Relaxed structures: RbO4I

In RbO4I, every Rb atom was replaced by Na or K. Each began in the structure of RbO4I, and the atoms and the lattice relaxed within its symmetry.

NaO4I (F-43m), unstable to distortion according to a learned potential, relaxed in PBE (GPAW):
{"group": "F-43m", "cell": {"a": 8.298}, "sites": [["I", "4c", 0.25, 0.25, 0.25], ["Na", "4d", 0.25, 0.25, 0.75], ["O", "16e", 0.1226, 0.1226, 0.1226]]}

KO4I (F-43m), held on the lattice of RbO4I, relaxed in PBE (GPAW):
{"group": "F-43m", "cell": {"a": 8.548}, "sites": [["I", "4c", 0.25, 0.25, 0.25], ["K", "4d", 0.25, 0.25, 0.75], ["O", "16e", 0.1262, 0.1262, 0.1262]]}
